Relaxed structures: HfPdSi

In HfPdSi, one Si atom in 8 was replaced by Ga, Ge or Sn. All runs used one cell of 24 atoms, in which the atoms and the lattice relaxed.

Ga substituting for Si in HfPdSi (Pnma), 1 in 8, relaxed in PBEsol (VASP):
24
Lattice="-6.5301 3.8477 0.0049 6.5301 3.8477 -0.0049 0.0057 -3.8477 -7.558" pbc="T T T"
Pd -2.291 0.962 -7.097
Pd 4.219 0.962 -7.083
Ga -4.846 0.962 -6.612
Si 1.709 0.962 -6.622
Hf -0.187 -0.948 -6.203
Hf -0.187 2.872 -6.203
Hf -3.436 2.895 -5.123
Hf 3.094 2.877 -5.128
Si -1.568 0.962 -4.72
Si 4.979 0.962 -4.716
Pd 0.944 0.962 -4.247
Pd 0.921 4.81 -4.201
Pd -0.942 -0.956 -3.305
Pd -0.942 2.879 -3.305
Si -4.961 2.886 -2.839
Si 1.569 2.886 -2.844
Hf -3.08 0.962 -2.437
Hf 3.446 0.962 -2.43
Hf 0.177 0.962 -1.367
Hf 0.182 4.81 -1.35
Si -1.703 2.883 -0.939
Si 4.827 2.889 -0.944
Pd -4.192 2.853 -0.488
Pd 2.338 2.919 -0.492

Ge substituting for Si in HfPdSi (Pnma), 1 in 8, relaxed in PBEsol (VASP):
24
Lattice="-6.5278 3.86 0.0079 6.5278 3.86 -0.0079 0.0092 -3.86 -7.5344" pbc="T T T"
Pd -2.297 0.965 -7.079
Pd 4.216 0.965 -7.07
Ge -4.861 0.965 -6.578
Si 1.704 0.965 -6.6
Hf -0.182 -0.942 -6.176
Hf -0.182 2.872 -6.176
Hf -3.435 2.9 -5.114
Hf 3.093 2.89 -5.121
Si -1.578 0.965 -4.7
Si 4.965 0.965 -4.709
Pd 0.934 0.965 -4.234
Pd 0.914 4.825 -4.179
Pd -0.933 -0.958 -3.299
Pd -0.933 2.888 -3.299
Si -4.949 2.9 -2.831
Si 1.579 2.89 -2.839
Hf -3.081 0.965 -2.413
Hf 3.45 0.965 -2.426
Hf 0.18 0.965 -1.367
Hf 0.18 4.825 -1.348
Si -1.684 2.891 -0.934
Si 4.843 2.899 -0.942
Pd -4.18 2.868 -0.486
Pd 2.348 2.922 -0.494

Sn substituting for Si in HfPdSi (Pnma), 1 in 8, relaxed in PBEsol (VASP):
24
Lattice="-6.5685 3.8921 0.0112 6.5685 3.8921 -0.0112 0.013 -3.8921 -7.5758" pbc="T T T"
Pd -2.262 0.973 -7.134
Pd 4.261 0.973 -7.105
Sn -4.88 0.973 -6.616
Si 1.72 0.973 -6.634
Hf -0.221 -0.887 -6.197
Hf -0.221 2.833 -6.197
Hf 3.14 2.851 -5.122
Hf -3.429 2.987 -5.111
Si -1.62 0.973 -4.713
Si 5.034 0.973 -4.732
Pd 0.935 0.973 -4.251
Pd 0.897 4.865 -4.133
Pd -0.944 -0.961 -3.314
Pd -0.944 2.907 -3.314
Si -4.974 2.927 -2.85
Si 1.594 2.911 -2.861
Hf -3.099 0.973 -2.431
Hf 3.473 0.973 -2.439
Hf 0.14 0.973 -1.443
Hf 0.178 4.865 -1.353
Si 4.874 2.929 -0.955
Si -1.694 2.909 -0.943
Pd -4.184 2.829 -0.524
Pd 2.384 3.009 -0.536
